Relaxed structures: HfMo3N4

A uniaxial stress strained HfMo3N4 along [100]. Positive strain is tensile. Indices refer to the conventional cell of the ordered crystal (C2/m). On the hexagonal axes of the simpler crystal in which Mo and Hf aren't told apart, [100] is of the type <10-12>. The atoms and the rest of the lattice relaxed, so that the only stress is the imposed one.

HfMo3N4 (C2/m), +1.2% uniaxial strain along [100], relaxed in PBE (VASP):
{"group": "C2/m", "cell": {"a": 12.575, "b": 2.93, "c": 5.015, "beta": 113.27}, "sites": [["Hf", "2a", 0, 0, 0], ["Mo", "2d", 0, 0.5, 0.5], ["Mo", "4i", 0.2495, 0.5, 0.7661], ["N", "4i", 0.1252, 0, 0.7866], ["N", "4i", 0.1302, 0.5, 0.2964]]}

HfMo3N4 (C2/m), +2.4% uniaxial strain along [100], relaxed in PBE (VASP):
{"group": "C2/m", "cell": {"a": 12.618, "b": 2.919, "c": 5.018, "beta": 112.54}, "sites": [["Hf", "2a", 0, 0, 0], ["Mo", "2d", 0, 0.5, 0.5], ["Mo", "4i", 0.2499, 0.5, 0.7662], ["N", "4i", 0.1254, 0, 0.787], ["N", "4i", 0.1301, 0.5, 0.2971]]}

HfMo3N4 (C2/m), +3.6% uniaxial strain along [100], relaxed in PBE (VASP):
{"group": "C2/m", "cell": {"a": 12.658, "b": 2.909, "c": 5.022, "beta": 111.8}, "sites": [["Hf", "2a", 0, 0, 0], ["Mo", "2d", 0, 0.5, 0.5], ["Mo", "4i", 0.2497, 0, 0.2332], ["N", "4i", 0.1256, 0, 0.7873], ["N", "4i", 0.1301, 0.5, 0.2977]]}

HfMo3N4 (C2/m), +3.6% uniaxial strain along [100], other dimensions held, relaxed in PBE (VASP):
{"group": "C2/m", "cell": {"a": 12.739, "b": 2.941, "c": 5.042, "beta": 112.25}, "sites": [["Hf", "2a", 0, 0, 0], ["Mo", "2d", 0, 0.5, 0.5], ["Mo", "4i", 0.2499, 0, 0.2318], ["N", "4i", 0.1257, 0, 0.7871], ["N", "4i", 0.1302, 0.5, 0.2963]]}
